Relaxed structures: GaAlAs2

In GaAlAs2, one Al atom in 7 was replaced by Si or Cd. All runs used one cell of 28 atoms, in which the atoms and the lattice relaxed.

Si substituting for Al in GaAlAs2 (R3m), 1 in 7, relaxed in r2SCAN (VASP):
{"group": "R3", "cell": {"a": 10.583, "c": 19.75}, "sites": [["Al", "9b", 0.0507, 0.8124, 0.4512], ["Al", "9b", 0.1409, 0.4282, 0.7854], ["As", "3a", 0, 0, 0.1606], ["As", "3a", 0, 0, 0.6635], ["As", "9b", 0.0457, 0.8086, 0.3273], ["As", "9b", 0.0462, 0.8139, 0.8263], ["As", "9b", 0.1421, 0.4282, 0.6616], ["As", "9b", 0.1457, 0.4286, 0.1613], ["Ga", "3a", 0, 0, 0.2852], ["Ga", "9b", 0.0465, 0.8111, 0.9526], ["Ga", "9b", 0.1421, 0.4262, 0.2864], ["Si", "3a", 0, 0, 0.7846]]}

Si substituting for Al in GaAlAs2 (R3m), 1 in 7, relaxed in PBEsol (GPAW):
{"group": "R3", "cell": {"a": 10.631, "c": 19.733}, "sites": [["Al", "9b", 0.0505, 0.8124, 0.737], ["Al", "9b", 0.1408, 0.4282, 0.0714], ["As", "3a", 0, 0, 0.4459], ["As", "3a", 0, 0, 0.9493], ["As", "9b", 0.0456, 0.8084, 0.6127], ["As", "9b", 0.0461, 0.8137, 0.1116], ["As", "9b", 0.1422, 0.4283, 0.9473], ["As", "9b", 0.1458, 0.4289, 0.447], ["Ga", "3a", 0, 0, 0.5709], ["Ga", "9b", 0.0466, 0.8112, 0.2383], ["Ga", "9b", 0.1422, 0.4266, 0.5724], ["Si", "3a", 0, 0, 0.0708]]}

Cd substituting for Al in GaAlAs2 (R3m), 1 in 7, relaxed in r2SCAN (VASP):
{"group": "R3", "cell": {"a": 10.639, "c": 19.831}, "sites": [["Al", "9b", 0.0448, 0.8082, 0.4535], ["Al", "9b", 0.1444, 0.4298, 0.7853], ["As", "3a", 0, 0, 0.161], ["As", "3a", 0, 0, 0.6551], ["As", "9b", 0.0502, 0.8116, 0.3291], ["As", "9b", 0.0506, 0.7996, 0.8302], ["As", "9b", 0.1394, 0.4277, 0.1596], ["As", "9b", 0.1436, 0.4283, 0.6607], ["Cd", "3a", 0, 0, 0.7857], ["Ga", "3a", 0, 0, 0.2856], ["Ga", "9b", 0.0491, 0.8076, 0.9525], ["Ga", "9b", 0.1428, 0.429, 0.2834]]}

Cd substituting for Al in GaAlAs2 (R3m), 1 in 7, relaxed in PBEsol (GPAW):
{"group": "R3", "cell": {"a": 10.656, "c": 19.879}, "sites": [["Al", "9b", 0.0448, 0.808, 0.4535], ["Al", "9b", 0.1445, 0.4297, 0.7852], ["As", "3a", 0, 0, 0.161], ["As", "3a", 0, 0, 0.6565], ["As", "9b", 0.0502, 0.8014, 0.8297], ["As", "9b", 0.0503, 0.8115, 0.3292], ["As", "9b", 0.1394, 0.4277, 0.1596], ["As", "9b", 0.1437, 0.4284, 0.6607], ["Cd", "3a", 0, 0, 0.7858], ["Ga", "3a", 0, 0, 0.2857], ["Ga", "9b", 0.0491, 0.8077, 0.9523], ["Ga", "9b", 0.1429, 0.4293, 0.2836]]}
